Triclinic CuAgCdGeS2Te2 from first principles

CuAgCdGeS2Te2 was built from Cu2CdGeS2Te2 (C2) by replacing 50% of the Cu by Ag in an ordered pattern.

Structure relaxed by HSE06 in our DFT code. Relaxed separately: r2SCAN (our DFT code) and the machine-learned potential MACE-MPA-0.

Computing times, on virtual CPUs of a shared AMD EPYC server
Method | k-points | One run
HSE06 (our DFT code) | 3×3×3 | 1.9 min on 1 CPU
r2SCAN (our DFT code) | 5×5×5 | 3.3 min on 1 CPU
r2SCAN+D3(BJ) (GPAW) | 5×5×5 | not given
DD-r2SCANH (VASP) | 3×3×3 | not given
MACE-MPA-0 | n/a | under 1 s on 1 CPU
One run is the wall time to compute the 8-atom cell from scratch, at fixed geometry with those k-points, plus any analysis of its bands, orbitals and charges, which differs between methods. One run of DD-r2SCANH (VASP) leaves out the run for its permittivity. Semilocal runs correct the energies, forces and stresses of HSE06 (our DFT code) for a coarse k-mesh, and a single run's time leaves them out.

Spin-orbit coupling is left out of the properties listed below, though the crystal holds Te. The formation energy's elemental references include the S8 molecule. The HSE06 k-mesh is coarse, which can put its gap about 0.05 eV off.

The crystal is triclinic (P1). Its primitive cell in POSCAR format:
CuAgCdGeS2Te2
1.0
6.4719 -3.0289 0.0636
6.4213 2.921 0.0419
-2.6231 0.0031 5.3374
S Ag Cu Ge Cd Te
2 1 1 1 1 2
Direct
0.8616 0.3749 0.3996
0.6604 0.1048 0.6265
0.2554 0.2432 0.3046
0.7532 0.7475 0.6964
0.9644 0.0361 0.5011
0.5126 0.4868 0.0021
0.3657 0.9063 0.8461
0.071 0.656 0.1236

At 0 K, HSE06 finds no imaginary vibration at the zone centre.

Property | Method and value
Band gap (eV) | HSE06 gives 1.05, r2SCAN gives 0.42
Formation energy (eV/atom) | HSE06 gives −0.365, r2SCAN gives −0.335, MACE-MPA-0 gives −0.279
Volume per atom (Å³) | HSE06 gives 25.69, r2SCAN gives 25.44, MACE-MPA-0 gives 26.42
Bulk modulus (GPa) | MACE-MPA-0 gives 44
Harmonic-mean electron mass (m_e) | r2SCAN gives 0.081
Harmonic-mean hole mass (m_e) | r2SCAN gives 0.22

In HSE06 the gap is direct. LDA in the program Quantum ESPRESSO disagrees on the band gap, giving 0.03 eV. PBEsol in our DFT code disagrees on the band gap, giving 0.10 eV.